Au2CdGeSe4 (Amm2)

This crystal was derived from Cu2CdGeTe4 (I-42m) by replacing Cu by Au, then rearranging the Ge and Cd atoms into a pattern of space group Amm2, then replacing Te by Se.

How was it computed?
r2SCAN: meta-GGA DFT (VASP), gave the structure
HSE06: hybrid DFT (VASP), at the r2SCAN geometry
PBEsol: plane-wave DFT (VASP), relaxed for itself
MACE-MPA-0: machine-learned potential, relaxed for itself

Computing times, on virtual CPUs of a shared Intel Xeon server
Method | k-points | One run
r2SCAN (VASP) | 8×5×5 | not given
r2SCAN (GPAW) | 8×5×5 | 5.1 min on 4 CPUs
PBEsol (VASP) | 8×5×5 | not given
SCAN (VASP) | 8×5×5 | not given
HSE06 (VASP) | 8×6×6 | not given
MACE-MPA-0 | n/a | under 1 s on 1 CPU
One run is the wall time to compute the 8-atom cell from scratch, at fixed geometry with those k-points, plus any analysis of its bands, orbitals and charges, which differs between methods. HSE06 (VASP) takes its exact exchange from every second k-point along each axis.

A machine-learned potential finds that this structure, once disturbed, distorts and gains at least 8 meV per atom. HSE06 tends to make a metal's bands too wide and its moments too large, so a GGA is often nearer to measurement. The density of states is a broadened average over interpolated bands, and can be 20% or more from the value at the Fermi level itself.

What does the calculation predict?
Formation energy (eV/atom): r2SCAN gives −0.159, PBEsol gives −0.096, MACE-MPA-0 gives −0.166
Volume per atom (Å³): r2SCAN gives 26.39, PBEsol gives 25.81, MACE-MPA-0 gives 27.45
Density of states at E_F (states/eV per atom): r2SCAN gives 0.39, HSE06 gives 0.22, PBEsol gives 0.43

It has no band gap in r2SCAN, and the states at the Fermi level are mainly Se p and Au d. It has none in HSE06 either.

What is known of its stability?
At 0 K, MACE-MPA-0 finds a vibration that is very soft or unstable.

Where are the atoms?
The crystal is orthorhombic, Amm2 (No. 38), with a = 4.284 Å, b = 8.441 Å, c = 11.677 Å. Its sites are Au 4e (1/2, 0.252, 0.2459); Ge 2a (0, 0, 0.4992); Cd 2a (0, 0, 0.0037); Se 2b (1/2, 0, 0.6235), 2b (1/2, 0, 0.1267), 4d (0, 0.231, 0.3775).